Relaxed structures: SnS2

Biaxial strain was applied to a sheet of SnS2 in its plane. Positive strain is tensile. Only the atoms relaxed in the strained cells.

A sheet of SnS2, +0.75% biaxial strain in its plane, relaxed in PBE (VASP):
3
Lattice="-1.8633 3.2273 0 -1.8633 -3.2273 0 0 0 15.9603" pbc="T T F"
S 0 0 6.511
Sn -1.863 1.076 7.981
S -1.863 -1.076 9.45

A sheet of SnS2, +1.5% biaxial strain in its plane, relaxed in PBE (VASP):
3
Lattice="-1.8772 3.2513 0 -1.8772 -3.2513 0 0 0 15.9603" pbc="T T F"
S 0 0 6.521
Sn -1.877 1.084 7.981
S -1.877 -1.084 9.44

A sheet of SnS2, +3% biaxial strain in its plane, relaxed in PBE (VASP):
3
Lattice="-1.9049 3.2994 0 -1.9049 -3.2994 0 0 0 15.9603" pbc="T T F"
S 0 0 6.54
Sn -1.905 1.1 7.981
S -1.905 -1.1 9.421

A sheet of SnS2, +3% biaxial strain in its plane, relaxed in PBE+D3(BJ) (GPAW):
3
Lattice="-1.8845 3.264 0 -1.8845 -3.264 0 0 0 15.9603" pbc="T T F"
S 0 0 6.536
Sn -1.884 1.088 7.981
S -1.884 -1.088 9.425
